Relaxed structures: UMnO4

One point defect at a time was put into UMnO4: O vacancy (next to 2 Mn and 1 U); Mn vacancy. The perfect cell has 24 atoms. In each cell the atoms and the lattice relaxed.

A neutral Mn vacancy in UMnO4 (Imma), 24-atom cell, spin-polarized, relaxed in PBEsol (VASP):
{"group": "P2/m", "cell": {"a": 6.283, "b": 6.524, "c": 6.903, "beta": 90.49}, "sites": [["Mn", "1a", 0, 0, 0], ["Mn", "1e", 0.5, 0.5, 0], ["Mn", "1h", 0.5, 0.5, 0.5], ["O", "2m", 0.3013, 0, 0.0329], ["O", "2m", 0.3124, 0, 0.4615], ["O", "2n", 0.2039, 0.5, 0.4651], ["O", "2n", 0.2049, 0.5, 0.0382], ["O", "4o", 0.0475, 0.2045, 0.7798], ["O", "4o", 0.4576, 0.3109, 0.7456], ["U", "2m", 0.4426, 0, 0.7401], ["U", "2n", 0.052, 0.5, 0.7533]]}

A neutral Mn vacancy in UMnO4 (Imma), 24-atom cell, spin-polarized, relaxed in r2SCAN (VASP):
{"group": "P2/m", "cell": {"a": 6.379, "b": 6.549, "c": 6.995, "beta": 90.41}, "sites": [["Mn", "1a", 0, 0, 0], ["Mn", "1e", 0.5, 0.5, 0], ["Mn", "1h", 0.5, 0.5, 0.5], ["O", "2m", 0.3002, 0, 0.0236], ["O", "2m", 0.3136, 0, 0.4664], ["O", "2n", 0.2023, 0.5, 0.0299], ["O", "2n", 0.2059, 0.5, 0.4732], ["O", "4o", 0.0381, 0.2095, 0.7776], ["O", "4o", 0.4654, 0.3059, 0.7434], ["U", "2m", 0.4577, 0, 0.7402], ["U", "2n", 0.0384, 0.5, 0.7536]]}
